Computed properties of WV2Ge2Si4 (C2/m)

WV2Ge2Si4 was built from WMo2Ge2Si4 (C2/m; itself made from MoSi2 by substitution) by replacing Mo by V.

Structure relaxed by r2SCAN in the program VASP. Relaxed separately: PBEsol (VASP) and the machine-learned potential PET-MAD-S 1.6.

Computing times, on virtual CPUs of a shared Intel Xeon server
Method | k-points | One run
r2SCAN (VASP) | 9×9×9 | 3.2 min on 8 CPUs
PBEsol (VASP) | 9×9×9 | 3 min on 4 CPUs
MS-B86bl (VASP) | 9×9×9 | 5.3 min on 4 CPUs
PET-MAD-S 1.6 | n/a | under 1 s on 1 CPU
One run is the wall time to compute the 9-atom cell from scratch, at fixed geometry with those k-points, plus any analysis of its bands, orbitals and charges, which differs between methods.

The density of states is a broadened average over interpolated bands, and can be 20% or more from the value at the Fermi level itself.

data_WV2Ge2Si4
_symmetry_space_group_name_H-M 'C2/m'
_symmetry_Int_Tables_number 12
_cell_length_a 12.39
_cell_length_b 3.208
_cell_length_c 7.883
_cell_angle_alpha 90
_cell_angle_beta 129.25
_cell_angle_gamma 90
loop_
_atom_site_label
_atom_site_fract_x
_atom_site_fract_y
_atom_site_fract_z
Si1 0.1686 0 0.4992
Si2 0.5043 0 0.1625
Ge1 0.1673 0 0.8321
V1 0.1654 0 0.1692
W1 0 0.5 0.5

At 0 K, PET-MAD-S 1.6 finds no imaginary vibration in a supercell of 18 atoms.

Formation energy (eV/atom): r2SCAN gives −0.224, PBEsol gives −0.369, PET-MAD-S 1.6 gives −0.218
Volume per atom (Å³): r2SCAN gives 13.48, PBEsol gives 13.39, PET-MAD-S 1.6 gives 13.33
Bulk modulus (GPa): PET-MAD-S 1.6 gives 175
Density of states at E_F (states/eV per atom): r2SCAN gives 0.34, PBEsol gives 0.36

It has no band gap in r2SCAN, and the states at the Fermi level are mainly V d.